Computed properties of Rh2NiCuAl4 (Amm2)

This crystal was built from Co2NiCuAl4 (Amm2; itself made from NiAl by substitution) by replacing Co by Rh.

How was it computed?
Structure relaxed by r2SCAN in a DFT program. Relaxed separately: the hybrid HSE06, PBEsol and the machine-learned potential PET-OMat-S.

Computing times, on virtual CPUs of a shared AMD EPYC server
Method | k-points | One run
r2SCAN | 10×9×9 | 2.9 min on 1 CPU
PBEsol | 10×9×9 | 1.8 min on 1 CPU
r2SCAN+rVV10 | 10×9×9 | 1.7 min on 1 CPU
HSE06 | 8×7×7 | 3 min on 6 CPUs
PET-OMat-S | n/a | under 1 s on 1 CPU
One run is the wall time to compute the 8-atom cell from scratch, at fixed geometry with those k-points, plus any analysis of its bands, orbitals and charges, which differs between methods.

The properties listed below are for a state with no moment on Ni. HSE06 tends to make a metal's bands too wide and its moments too large, so a GGA is often nearer to measurement. The density of states is a broadened average over interpolated bands, and can be 20% or more from the value at the Fermi level itself.

Where are the atoms?
The crystal is orthorhombic, Amm2 (No. 38), with a = 4.209 Å, b = 5.739 Å, c = 8.505 Å. Its sites are Al 4d (0, 0.261, 0.256), 4e (1/2, 0.255, 0.494); Rh 2a (0, 0, 0.500), 2b (1/2, 0, 0.249); Ni 2b (1/2, 0, 0.735); Cu 2a (0, 0, 0.017).

What is known of its stability?
At 0 K, PBEsol finds no imaginary vibration at the zone centre.

What does the calculation predict?
Property | r2SCAN | HSE06 | PBEsol | PET-OMat-S
Formation energy (eV/atom) | −0.794 | −0.893 | −0.753 | −0.740
Volume per atom (Å³) | 12.84 | 12.84 | 12.79 | 13.14
Bulk modulus (GPa) | 183 | n/a | 180 | 160
Density of states at E_F (states/eV per atom) | 0.37 | 0.27 | 0.38 | n/a
Shear modulus (GPa) | 82 | n/a | 79 | 67
Debye temperature from elasticity (K) | 485 | n/a | 474 | 441
Highest phonon at Γ (cm⁻¹) | n/a | n/a | 374 | 359

It has no band gap in r2SCAN, and the states at the Fermi level are mainly Rh d, Al p and Ni d. It has none in HSE06 either.